Relaxed structures: NaTlSb2Te4

One point defect at a time was put into NaTlSb2Te4: Sb vacancy; Tl-on-Te antisite (next to 2 Na, 3 Sb and 1 Tl). The perfect cell has 32 atoms. Its lattice was held, and the atoms relaxed.

NaTlSb2Te4 (P-1), relaxed in PBEsol (VASP):
{"group": "P-1", "cell": {"a": 4.392, "b": 7.597, "c": 8.014, "alpha": 99.05, "beta": 105.9, "gamma": 90.0}, "sites": [["Na", "1d", 0.5, 0, 0], ["Sb", "2i", 0.2475, 0.2468, 0.5003], ["Te", "2i", 0.1347, 0.8869, 0.2705], ["Te", "2i", 0.3618, 0.6291, 0.7246], ["Tl", "1c", 0, 0.5, 0]]}

A neutral Sb vacancy in NaTlSb2Te4 (P-1), 32-atom cell, relaxed in PBEsol (VASP):
31
Lattice="-7.7075 -6.588 0.0086 -6.4732 2.196 -7.4875 1.2344 -8.784 -7.4961" pbc="T T T"
Sb -9.411 -8.808 -13.226
Te -11.31 -11.016 -12.242
Tl -5.871 -2.202 -11.182
Tl -6.004 -6.462 -11.131
Te -8.08 -13.154 -10.264
Te -8.073 -8.822 -10.288
Te -8.15 -4.339 -10.223
Sb -10.026 -10.988 -9.331
Sb -2.363 -8.845 -9.344
Sb -10.026 -6.55 -9.331
Te -4.123 -11.034 -8.436
Te -11.854 -4.398 -8.376
Te -4.253 -6.557 -8.335
Te -4.216 -2.204 -8.338
Na -6.375 -8.915 -7.567
Na -6.447 -13.181 -7.528
Na -6.398 0.095 -7.533
Na -6.381 -4.372 -7.265
Te -8.814 -2.225 -6.755
Te -8.65 -6.579 -6.674
Te -8.715 -10.993 -6.633
Te -0.996 -8.806 -6.642
Sb -10.612 -4.406 -5.711
Sb -2.949 -6.545 -5.513
Sb -2.946 -2.215 -5.537
Te -4.839 -8.769 -4.699
Te -4.891 -0.076 -4.659
Te -4.733 -4.344 -4.434
Tl -7.313 -2.216 -4.009
Tl -7.138 -6.601 -3.737
Te -1.628 -2.113 -2.806

A neutral Tl-on-Te antisite (next to 2 Na, 3 Sb and 1 Tl) in NaTlSb2Te4 (P-1), 32-atom cell, spin-polarized, relaxed in PBEsol (VASP):
32
Lattice="-7.7075 -6.588 0.0086 -6.4732 2.196 -7.4875 1.2344 -8.784 -7.4961" pbc="T T T"
Sb -9.382 -8.733 -13.13
Te -11.335 -10.948 -12.245
Tl -5.896 -10.976 -11.203
Tl -5.813 -6.606 -11.244
Te -8.134 -4.399 -10.258
Te -8.166 -13.117 -10.188
Te -8.127 -8.785 -10.246
Sb -10.118 -10.9 -9.32
Sb -2.324 -8.77 -9.332
Sb -10.003 -6.606 -9.346
Te -4.334 -2.213 -8.409
Te -4.238 -10.966 -8.326
Te -4.226 -6.497 -8.301
Te -11.928 -4.457 -8.275
Na -6.324 -13.313 -7.592
Na -6.327 -8.636 -7.559
Na -6.536 -4.428 -7.462
Na -6.541 0.015 -7.469
Tl -8.375 -11.021 -6.752
Te -1.01 -8.715 -6.618
Te -8.756 -6.698 -6.607
Te -8.711 -2.205 -6.614
Sb -2.956 -2.395 -5.689
Sb -2.917 -6.425 -5.602
Sb -10.641 -4.445 -5.582
Te -4.812 -8.758 -4.706
Te -4.887 -4.418 -4.664
Te -4.813 -0.029 -4.693
Tl -7.068 -10.949 -3.877
Tl -7.188 -6.591 -3.703
Te -1.715 -2.203 -2.792
Sb -3.539 -4.413 -1.797
